Relaxed structures: Lu

Films of Lu with (0001) faces were cut to different thicknesses. Each has the bulk's composition, and bare surfaces. The in-plane lattice was held at the bulk's, and all atoms relaxed.

The (0001) surface of Lu (P63/mmc), 8.0 Å film, relaxed in PBEsol (VASP):
3
Lattice="3.4489 0 0 -1.7244 2.9868 0 0 0 18.3578" pbc="T T F"
Lu 0 1.991 6.546
Lu 1.724 0.996 9.179
Lu 0 1.991 11.812

The (0001) surface of Lu (P63/mmc), 10.7 Å film, relaxed in PBEsol (VASP):
4
Lattice="3.4489 0 0 -1.7244 2.9868 0 0 0 21.0367" pbc="T T F"
Lu 0 1.991 6.532
Lu 1.724 0.996 9.172
Lu 0 1.991 11.865
Lu 1.724 0.996 14.505

The (0001) surface of Lu (P63/mmc), 10.7 Å film, relaxed in PBE (CP2K):
4
Lattice="3.5055 0 0 -1.7528 3.0359 0 0 0 21.0367" pbc="T T F"
Lu 0 2.024 6.451
Lu 1.753 1.012 9.143
Lu 0 2.024 11.894
Lu 1.753 1.012 14.585

The (0001) surface of Lu (P63/mmc), 13.4 Å film, relaxed in PBEsol (VASP):
5
Lattice="3.4489 0 0 -1.7244 2.9868 0 0 0 23.7156" pbc="T T F"
Lu 0 1.991 6.522
Lu 1.724 0.996 9.161
Lu 0 1.991 11.858
Lu 1.724 0.996 14.554
Lu 0 1.991 17.193

The (0001) surface of Lu (P63/mmc), 16.1 Å film, relaxed in PBEsol (VASP):
6
Lattice="3.4489 0 0 -1.7244 2.9868 0 0 0 26.3945" pbc="T T F"
Lu 0 1.991 6.535
Lu 1.724 0.996 9.173
Lu 0 1.991 11.856
Lu 1.724 0.996 14.538
Lu 0 1.991 17.221
Lu 1.724 0.996 19.859

The (0001) surface of Lu (P63/mmc), 16.1 Å film, relaxed in PBE (CP2K):
6
Lattice="3.5055 0 0 -1.7528 3.0359 0 0 0 26.3945" pbc="T T F"
Lu 0 2.024 6.298
Lu 1.753 1.012 9.039
Lu 0 2.024 11.796
Lu 1.753 1.012 14.598
Lu 0 2.024 17.355
Lu 1.753 1.012 20.096
